Relaxed structures: Cs4Re6Se13

In Cs4Re6Se13, one Re atom in 12 (site 2 of 3) was replaced by Mo, W or Os. All runs used one cell of 46 atoms, in which the atoms and the lattice relaxed.

Cs4Re6Se13 (C2/c), relaxed in r2SCAN:
{"group": "C2/c", "cell": {"a": 10.493, "b": 17.972, "c": 14.345, "beta": 101.03}, "sites": [["Cs", "8f", 0.2006, 0.4811, 0.2762], ["Cs", "8f", 0.2125, 0.1219, 0.4179], ["Re", "8f", 0.1372, 0.2839, 0.075], ["Re", "8f", 0.1455, 0.2933, 0.8936], ["Re", "8f", 0.1546, 0.1617, 0.9783], ["Se", "4e", 0, 0.3603, 0.75], ["Se", "8f", 0.0105, 0.0396, 0.9322], ["Se", "8f", 0.0431, 0.3209, 0.3341], ["Se", "8f", 0.0493, 0.2395, 0.5531], ["Se", "8f", 0.1325, 0.41, 0.9927], ["Se", "8f", 0.1481, 0.1575, 0.1535], ["Se", "8f", 0.166, 0.1757, 0.8043]]}

Cs4Re6Se13 (C2/c), relaxed in PBEsol:
{"group": "C2/c", "cell": {"a": 10.467, "b": 17.629, "c": 14.165, "beta": 101.62}, "sites": [["Cs", "8f", 0.199, 0.4795, 0.2726], ["Cs", "8f", 0.2027, 0.1232, 0.4181], ["Re", "8f", 0.1382, 0.2851, 0.0762], ["Re", "8f", 0.1453, 0.2956, 0.8926], ["Re", "8f", 0.1516, 0.1607, 0.9766], ["Se", "4e", 0, 0.3645, 0.75], ["Se", "8f", 0.006, 0.04, 0.9303], ["Se", "8f", 0.043, 0.321, 0.3357], ["Se", "8f", 0.0501, 0.2423, 0.5548], ["Se", "8f", 0.137, 0.4132, 0.9943], ["Se", "8f", 0.1482, 0.1561, 0.154], ["Se", "8f", 0.1619, 0.1766, 0.801]]}

Mo substituting for Re (site 2 of 3) in Cs4Re6Se13 (C2/c), 1 in 12, relaxed in r2SCAN:
46
Lattice="5.2915 -8.9655 -0.0038 5.2792 8.9582 -0.0393 -2.7948 -0.0261 14.0771" pbc="T T T"
Se 3.876 1.597 0.072
Re 3.609 6.069 0.25
Se 5.668 4.659 0.673
Se 4.956 8.257 0.902
Mo 6.556 -3.852 1.057
Cs 8.161 2.248 1.162
Re 3.479 3.709 1.46
Se 6.493 -6.169 2.156
Se 4.356 -3.232 2.355
Se 3.082 5.838 2.72
Cs 2.546 -0.341 3.105
Se 4.62 2.516 3.47
Cs 6.647 -0.373 3.777
Se 6.186 5.818 4.263
Se 4.744 -3.156 4.72
Se 2.753 -6.133 4.887
Re 5.726 3.691 5.499
Cs 1.006 2.201 5.854
Re 2.627 -3.865 6.006
Se 4.161 8.23 6.054
Se 3.521 4.63 6.242
Re 5.56 6.045 6.705
Se 5.322 1.579 6.876
Se 2.424 -1.614 7.18
Re 2.185 -6.08 7.351
Se 4.226 -4.665 7.815
Se 3.588 -8.263 7.993
Cs 6.714 -2.202 8.137
Re 5.118 3.831 8.051
Re 2.019 -3.726 8.559
Se 4.991 6.097 9.17
Se 2.977 3.147 9.317
Se 1.566 -5.855 9.795
Cs 1.127 0.32 10.199
Se 3.127 -2.544 10.585
Cs 5.226 0.29 10.972
Se 4.77 -5.863 11.294
Se 3.38 3.183 11.686
Se 1.333 6.096 11.847
Re 4.332 -3.744 12.552
Cs -0.288 -2.244 12.919
Re 1.236 3.832 12.974
Se 2.832 -8.291 13.134
Se 2.14 -4.718 13.314
Re 4.207 -6.108 13.754
Se 3.96 -1.61 13.914

Mo substituting for Re (site 2 of 3) in Cs4Re6Se13 (C2/c), 1 in 12, relaxed in PBEsol:
46
Lattice="5.285 -8.791 -0.0304 5.2751 8.7851 -0.0516 -2.8447 -0.0151 13.867" pbc="T T T"
Se 3.819 1.506 0.042
Re 3.631 5.966 0.262
Se 5.654 4.513 0.677
Se 4.979 8.087 0.917
Mo 6.547 -3.757 1.027
Cs 8.258 2.232 1.104
Re 3.462 3.594 1.447
Se 6.472 -6.069 2.104
Se 4.346 -3.163 2.252
Se 3.089 5.703 2.718
Cs 2.539 -0.361 3.089
Se 4.597 2.392 3.407
Cs 6.625 -0.387 3.636
Se 6.125 5.698 4.127
Se 4.702 -3.063 4.631
Se 2.73 -6.027 4.783
Re 5.703 3.586 5.379
Cs 0.885 2.199 5.758
Re 2.592 -3.758 5.877
Se 4.101 8.071 5.92
Se 3.497 4.495 6.113
Re 5.504 5.951 6.561
Se 5.342 1.497 6.774
Se 2.347 -1.517 7.031
Re 2.185 -5.97 7.244
Se 4.193 -4.515 7.692
Se 3.592 -8.089 7.872
Re 5.096 3.741 7.928
Cs 6.785 -2.186 7.984
Re 1.985 -3.606 8.427
Se 4.956 6.007 9.022
Se 2.958 3.079 9.148
Se 1.569 -5.72 9.679
Cs 1.094 0.348 10.076
Se 3.092 -2.409 10.401
Cs 5.174 0.32 10.74
Se 4.69 -5.726 11.051
Se 3.331 3.126 11.53
Se 1.292 6.008 11.658
Re 4.284 -3.622 12.32
Cs -0.445 -2.21 12.734
Re 1.178 3.743 12.756
Se 2.735 -8.114 12.89
Se 2.09 -4.562 13.063
Re 4.121 -5.996 13.5
Se 3.951 -1.514 13.698

W substituting for Re (site 2 of 3) in Cs4Re6Se13 (C2/c), 1 in 12, relaxed in r2SCAN:
46
Lattice="5.2815 -8.9717 -0.0135 5.2739 8.9671 -0.0216 -2.7801 -0.0051 14.0822" pbc="T T T"
Se 3.877 1.601 0.089
Re 3.606 6.077 0.261
Se 5.661 4.67 0.699
Se 4.937 8.27 0.918
W 6.541 -3.856 1.048
Cs 8.138 2.254 1.171
Re 3.473 3.713 1.474
Se 6.467 -6.17 2.155
Se 4.357 -3.22 2.339
Se 3.056 5.848 2.734
Cs 2.536 -0.338 3.097
Se 4.595 2.525 3.499
Cs 6.632 -0.358 3.8
Se 6.175 5.829 4.276
Se 4.751 -3.167 4.71
Se 2.746 -6.132 4.88
Re 5.717 3.705 5.518
Cs 1.024 2.203 5.86
Re 2.628 -3.862 5.996
Se 4.161 8.249 6.074
Se 3.517 4.65 6.269
Re 5.56 6.062 6.721
Se 5.318 1.596 6.9
Se 2.433 -1.608 7.166
Re 2.189 -6.073 7.347
Se 4.233 -4.66 7.8
Se 3.59 -8.259 7.987
Re 5.122 3.851 8.072
Cs 6.704 -2.187 8.154
Re 2.03 -3.716 8.551
Se 5 6.119 9.187
Se 2.985 3.174 9.345
Se 1.581 -5.843 9.793
Cs 1.14 0.333 10.195
Se 3.145 -2.531 10.573
Cs 5.232 0.309 10.982
Se 4.787 -5.85 11.297
Se 3.397 3.204 11.711
Se 1.353 6.121 11.866
Re 4.341 -3.729 12.547
Cs -0.288 -2.223 12.917
Re 1.255 3.857 12.995
Se 2.832 -8.271 13.131
Se 2.14 -4.7 13.308
Re 4.213 -6.095 13.754
Se 3.947 -1.594 13.917

W substituting for Re (site 2 of 3) in Cs4Re6Se13 (C2/c), 1 in 12, relaxed in PBEsol:
46
Lattice="5.2794 -8.7931 -0.039 5.2754 8.7906 -0.0382 -2.8368 0.0012 13.8749" pbc="T T T"
Se 3.821 1.508 0.056
Re 3.632 5.971 0.269
Se 5.651 4.52 0.695
Se 4.969 8.096 0.927
W 6.54 -3.758 1.02
Cs 8.249 2.241 1.116
Re 3.461 3.596 1.458
Se 6.458 -6.071 2.105
Se 4.351 -3.15 2.244
Se 3.076 5.713 2.729
Cs 2.533 -0.357 3.084
Se 4.582 2.398 3.429
Cs 6.615 -0.375 3.656
Se 6.122 5.705 4.138
Se 4.711 -3.075 4.629
Se 2.725 -6.026 4.78
Re 5.701 3.595 5.396
Cs 0.892 2.202 5.765
Re 2.593 -3.755 5.871
Se 4.101 8.083 5.935
Se 3.498 4.507 6.135
Re 5.507 5.964 6.573
Se 5.345 1.51 6.796
Se 2.351 -1.51 7.021
Re 2.189 -5.963 7.243
Se 4.198 -4.506 7.683
Se 3.601 -8.082 7.867
Re 5.103 3.757 7.946
Cs 6.784 -2.171 7.996
Re 1.992 -3.596 8.423
Se 4.966 6.025 9.035
Se 2.963 3.104 9.168
Se 1.579 -5.709 9.679
Cs 1.106 0.362 10.076
Se 3.103 -2.397 10.396
Cs 5.178 0.335 10.757
Se 4.701 -5.714 11.056
Se 3.34 3.14 11.549
Se 1.304 6.026 11.673
Re 4.29 -3.607 12.318
Cs -0.453 -2.2 12.724
Re 1.19 3.761 12.775
Se 2.737 -8.096 12.89
Se 2.089 -4.548 13.059
Re 4.125 -5.985 13.503
Se 3.945 -1.496 13.702

Os substituting for Re (site 2 of 3) in Cs4Re6Se13 (C2/c), 1 in 12, spin-polarized, relaxed in r2SCAN:
46
Lattice="5.1031 -9.084 0.009 5.3101 9.2085 -0.0508 -2.7486 -0.0788 14.0173" pbc="T T T"
Se 6.395 -1.684 0.007
Se 3.987 1.782 -0.015
Re 3.498 6.201 0.443
Se 5.593 4.859 0.89
Os 6.264 -3.994 1.009
Cs 8.013 2.298 0.954
Se 4.708 8.352 1.1
Re 3.404 3.768 1.467
Se 6.22 -6.308 1.956
Se 4.061 -3.503 2.222
Se 7.846 -3.325 2.825
Cs 2.449 -0.426 2.921
Se 4.452 2.561 3.521
Cs 6.627 -0.237 3.767
Se 6.048 5.989 4.222
Se 4.559 -3.14 4.539
Se 2.634 -6.212 4.798
Re 5.654 3.851 5.479
Cs 1.148 2.156 5.782
Re 2.534 -3.947 5.918
Se 4.214 8.432 6.024
Se 3.476 4.794 6.303
Re 5.537 6.213 6.688
Se 5.297 1.75 6.869
Se 2.382 -1.696 7.102
Re 2.141 -6.16 7.284
Se 4.203 -4.742 7.66
Se 3.465 -8.379 7.959
Re 5.142 4.003 8.052
Cs 6.563 -2.149 8.245
Re 2.026 -3.798 8.49
Se 5.052 6.268 9.176
Se 3.102 3.217 9.424
Se 1.621 -5.929 9.75
Cs 1.051 0.296 10.263
Se 3.246 -2.519 10.438
Cs 5.234 0.489 10.993
Se -0.213 3.364 11.145
Se 3.585 3.52 11.757
Se 1.414 6.373 12.019
Re 4.248 -3.726 12.514
Se 2.981 -8.311 12.824
Cs -0.411 -2.287 13.007
Re 1.372 4.037 12.982
Se 2.062 -4.81 13.11
Re 4.153 -6.16 13.535

Os substituting for Re (site 2 of 3) in Cs4Re6Se13 (C2/c), 1 in 12, spin-polarized, relaxed in PBEsol:
46
Lattice="5.0681 -8.9183 -0.0715 5.2481 9.0258 -0.0063 -2.7732 0.0223 13.8556" pbc="T T T"
Se 6.375 -1.605 -0.055
Se 3.906 1.685 0.013
Re 3.483 6.097 0.489
Cs 7.99 2.224 0.827
Os 6.19 -3.907 0.927
Se 5.538 4.715 0.966
Se 4.735 8.204 1.131
Re 3.334 3.658 1.498
Se 6.108 -6.219 1.86
Se 3.988 -3.429 2.092
Se 7.753 -3.269 2.768
Cs 2.426 -0.429 2.978
Se 4.315 2.465 3.554
Cs 6.543 -0.222 3.655
Se 5.899 5.893 4.145
Se 4.517 -3.093 4.411
Se 2.563 -6.084 4.676
Re 5.544 3.779 5.429
Cs 1.015 2.202 5.652
Re 2.486 -3.817 5.768
Se 4.103 8.318 5.972
Se 3.385 4.717 6.269
Re 5.429 6.159 6.61
Se 5.233 1.709 6.848
Se 2.326 -1.566 6.925
Re 2.129 -6.016 7.166
Se 4.174 -4.574 7.497
Se 3.456 -8.173 7.822
Re 5.07 3.962 8.004
Cs 6.574 -2.106 8.175
Re 2.016 -3.636 8.342
Se 5.003 6.23 9.101
Se 3.023 3.255 9.35
Se 1.647 -5.741 9.63
Se 3.264 -2.337 10.208
Cs 1.018 0.37 10.19
Cs 5.145 0.576 10.722
Se 4.823 -5.526 10.936
Se 3.53 3.514 11.687
Se 1.401 6.364 11.92
Re 4.191 -3.533 12.288
Se 2.836 -8.086 12.597
Se 1.991 -4.588 12.837
Cs -0.51 -2.146 12.923
Re 1.325 4.03 12.865
Re 4.042 -5.974 13.295
